Relaxed structures: WRh3

In WRh3, every Rh atom was replaced by Ru or Ir. Each began in the structure of WRh3, and the atoms and the lattice relaxed within its symmetry.

WRh3 (Pm-3m), relaxed in rev-vdW-DF2 (VASP):
{"group": "Pm-3m", "cell": {"a": 3.836}, "sites": [["Rh", "3c", 0, 0.5, 0.5], ["W", "1a", 0, 0, 0]]}

WRh3 (Pm-3m), relaxed in GAM (VASP):
{"group": "Pm-3m", "cell": {"a": 3.861}, "sites": [["Rh", "3c", 0, 0.5, 0.5], ["W", "1a", 0, 0, 0]]}

WRh3 (Pm-3m), relaxed in LAK (VASP):
{"group": "Pm-3m", "cell": {"a": 3.883}, "sites": [["Rh", "3c", 0, 0.5, 0.5], ["W", "1a", 0, 0, 0]]}

WRu3 (Pm-3m), relaxed in r2SCAN (our DFT code):
{"group": "Pm-3m", "cell": {"a": 3.833}, "sites": [["Ru", "3c", 0, 0.5, 0.5], ["W", "1a", 0, 0, 0]]}

WRu3 (Pm-3m), relaxed in rev-vdW-DF2 (VASP):
{"group": "Pm-3m", "cell": {"a": 3.833}, "sites": [["Ru", "3c", 0, 0.5, 0.5], ["W", "1a", 0, 0, 0]]}

WRu3 (Pm-3m), relaxed in GAM (VASP):
{"group": "Pm-3m", "cell": {"a": 3.844}, "sites": [["Ru", "3c", 0, 0.5, 0.5], ["W", "1a", 0, 0, 0]]}

WRu3 (Pm-3m), relaxed in LAK (VASP):
{"group": "Pm-3m", "cell": {"a": 3.874}, "sites": [["Ru", "3c", 0, 0.5, 0.5], ["W", "1a", 0, 0, 0]]}

WRu3 (Pm-3m), relaxed in HSE06 (our DFT code):
{"group": "Pm-3m", "cell": {"a": 3.812}, "sites": [["Ru", "3c", 0, 0.5, 0.5], ["W", "1a", 0, 0, 0]]}

WRu3 (Pm-3m), relaxed in LDA (SIESTA):
{"group": "Pm-3m", "cell": {"a": 3.803}, "sites": [["Ru", "3c", 0, 0.5, 0.5], ["W", "1a", 0, 0, 0]]}

WIr3 (Pm-3m), relaxed in r2SCAN (our DFT code):
{"group": "Pm-3m", "cell": {"a": 3.87}, "sites": [["Ir", "3c", 0, 0.5, 0.5], ["W", "1a", 0, 0, 0]]}

WIr3 (Pm-3m), relaxed in rev-vdW-DF2 (VASP):
{"group": "Pm-3m", "cell": {"a": 3.88}, "sites": [["Ir", "3c", 0, 0.5, 0.5], ["W", "1a", 0, 0, 0]]}

WIr3 (Pm-3m), relaxed in GAM (VASP):
{"group": "Pm-3m", "cell": {"a": 3.877}, "sites": [["Ir", "3c", 0, 0.5, 0.5], ["W", "1a", 0, 0, 0]]}

WIr3 (Pm-3m), relaxed in LAK (VASP):
{"group": "Pm-3m", "cell": {"a": 3.894}, "sites": [["Ir", "3c", 0, 0.5, 0.5], ["W", "1a", 0, 0, 0]]}

WIr3 (Pm-3m), relaxed in HSE06 (our DFT code):
{"group": "Pm-3m", "cell": {"a": 3.853}, "sites": [["Ir", "3c", 0, 0.5, 0.5], ["W", "1a", 0, 0, 0]]}
